Relaxed structures: Na2MnN2

Films of Na2MnN2 with (11-20) faces were cut to different thicknesses. Each has the bulk's composition, and bare surfaces. Indices refer to the conventional cell of the ordered crystal (P-3m1). The in-plane lattice was held at the bulk's, and all atoms relaxed.

The (11-20) surface of Na2MnN2 (P-3m1), 4.5 Å film, spin-polarized, relaxed in PBEsol:
15
Lattice="8.7275 0 0 0 5.1536 0 0 0 15.9745" pbc="T T F"
Na 1.765 0.746 5.688
Na 6.962 4.407 5.688
N 7.919 1.305 6.175
N 0.808 3.849 6.175
Mn 0 2.577 6.881
Mn 0 0 7.987
N 1.156 1.589 7.987
Na 6.042 1.721 7.987
Na 2.685 3.432 7.987
N 7.572 3.565 7.987
Mn 0 2.577 9.094
N 7.919 1.305 9.8
N 0.808 3.849 9.8
Na 1.765 0.746 10.286
Na 6.962 4.407 10.286

The (11-20) surface of Na2MnN2 (P-3m1), 5.9 Å film, spin-polarized, relaxed in PBEsol (doubtful):
20
Lattice="8.7275 0 0 0 5.1536 0 0 0 17.4618" pbc="T T F"
Na 1.635 0.768 5.652
Na 7.093 4.386 5.652
N 8.002 1.245 6.344
N 0.725 3.908 6.344
Mn 0 2.577 7.122
Na 6.016 1.678 7.718
Na 2.712 3.476 7.718
Mn 0 0 7.984
N 1.14 1.656 8.146
N 7.588 3.498 8.146
N 7.588 0.921 9.316
N 1.14 4.233 9.316
Mn 0 2.577 9.478
Na 2.712 0.899 9.744
Na 6.016 4.255 9.744
Mn 0 0 10.34
N 0.725 1.332 11.117
N 8.002 3.822 11.117
Na 7.093 1.809 11.81
Na 1.635 3.345 11.81

The (11-20) surface of Na2MnN2 (P-3m1), 7.4 Å film, spin-polarized, relaxed in PBEsol:
25
Lattice="8.7275 0 0 0 5.1536 0 0 0 18.949" pbc="T T F"
Na 1.603 0.755 5.663
Na 7.125 4.399 5.663
N 7.931 1.334 6.244
N 0.797 3.82 6.244
Mn 0 2.577 7.035
Na 6.046 1.711 7.722
Na 2.682 3.442 7.722
Mn 0 0 8.118
N 1.119 1.644 8.071
N 7.609 3.509 8.071
Na 2.751 0.843 9.475
N 7.71 0.844 9.475
Mn 0 2.577 9.475
N 1.017 4.309 9.475
Na 5.977 4.31 9.475
Mn 0 0 10.831
N 1.119 1.644 10.878
N 7.609 3.509 10.878
Na 6.046 1.711 11.227
Na 2.682 3.442 11.227
Mn 0 2.577 11.914
N 7.931 1.334 12.705
N 0.797 3.82 12.705
Na 1.603 0.755 13.286
Na 7.125 4.399 13.286

The (11-20) surface of Na2MnN2 (P-3m1), 8.9 Å film, spin-polarized, relaxed in PBEsol:
30
Lattice="8.7275 0 0 0 5.1536 0 0 0 20.4363" pbc="T T F"
Na 1.55 0.715 5.624
Na 7.177 4.439 5.624
N 7.848 1.468 6.068
N 0.88 3.685 6.068
Mn 0 2.577 6.916
Na 6.051 1.737 7.653
Na 2.677 3.417 7.653
N 1.052 1.615 8.027
N 7.675 3.539 8.027
Mn 0 0 8.276
Na 2.693 0.858 9.44
Mn 0 2.577 9.446
Na 6.034 4.296 9.44
N 7.684 0.859 9.477
N 1.043 4.295 9.477
Mn 0 0 10.991
N 1.043 1.718 10.96
Na 6.034 1.719 10.997
Na 2.693 3.435 10.997
N 7.684 3.436 10.96
Mn 0 2.577 12.161
N 7.675 0.962 12.409
N 1.052 4.192 12.409
Na 2.677 0.84 12.783
Na 6.051 4.314 12.783
Mn 0 0 13.521
N 0.88 1.108 14.368
N 7.848 4.045 14.368
Na 7.177 1.862 14.813
Na 1.55 3.292 14.813
